Relaxed structures: InGaSe2

Biaxial strain was applied to a sheet of InGaSe2 in its plane. Positive strain is tensile. Only the atoms relaxed in the strained cells.

A sheet of InGaSe2, relaxed in LAK (VASP):
4
Lattice="3.9735 0 0 -1.9867 3.4411 0 0 0 18.1942" pbc="T T F"
Se 1.987 1.147 6.542
Ga 0 0 7.639
In 0 0 10.319
Se 1.987 1.147 11.638

A sheet of InGaSe2, +0.75% biaxial strain in its plane, relaxed in r2SCAN (VASP):
4
Lattice="3.9236 0 0 -1.9618 3.3979 0 0 0 18.1942" pbc="T T F"
Se 1.962 1.133 6.569
Ga 0 0 7.668
In 0 0 10.29
Se 1.962 1.133 11.612

A sheet of InGaSe2, +0.75% biaxial strain in its plane, relaxed in LAK (VASP):
4
Lattice="4.0019 0 0 -2.001 3.4657 0 0 0 18.1942" pbc="T T F"
Se 2.001 1.155 6.553
Ga 0 0 7.638
In 0 0 10.321
Se 2.001 1.155 11.627

A sheet of InGaSe2, +1.5% biaxial strain in its plane, relaxed in r2SCAN (VASP):
4
Lattice="3.9528 0 0 -1.9764 3.4232 0 0 0 18.1942" pbc="T T F"
Se 1.976 1.141 6.582
Ga 0 0 7.668
In 0 0 10.291
Se 1.976 1.141 11.597

A sheet of InGaSe2, +1.5% biaxial strain in its plane, relaxed in LAK (VASP):
4
Lattice="4.0317 0 0 -2.0158 3.4915 0 0 0 18.1942" pbc="T T F"
Se 2.016 1.164 6.564
Ga 0 0 7.636
In 0 0 10.324
Se 2.016 1.164 11.613

A sheet of InGaSe2, +2.25% biaxial strain in its plane, relaxed in r2SCAN (VASP):
4
Lattice="3.982 0 0 -1.991 3.4485 0 0 0 18.1942" pbc="T T F"
Se 1.991 1.149 6.595
Ga 0 0 7.668
In 0 0 10.293
Se 1.991 1.149 11.582

A sheet of InGaSe2, +2.25% biaxial strain in its plane, relaxed in PBEsol (GPAW):
4
Lattice="3.9485 0 0 -1.9742 3.4195 0 0 0 18.1942" pbc="T T F"
Se 1.974 1.14 6.581
Ga 0 0 7.681
In 0 0 10.286
Se 1.974 1.14 11.59

A sheet of InGaSe2, +2.25% biaxial strain in its plane, relaxed in LDA (VASP):
4
Lattice="3.9095 0 0 -1.9547 3.3857 0 0 0 18.1942" pbc="T T F"
Se 1.955 1.129 6.607
Ga 0 0 7.69
In 0 0 10.269
Se 1.955 1.129 11.572

A sheet of InGaSe2, +2.25% biaxial strain in its plane, relaxed in LAK (VASP):
4
Lattice="4.0615 0 0 -2.0307 3.5173 0 0 0 18.1942" pbc="T T F"
Se 2.031 1.172 6.577
Ga 0 0 7.633
In 0 0 10.327
Se 2.031 1.172 11.6
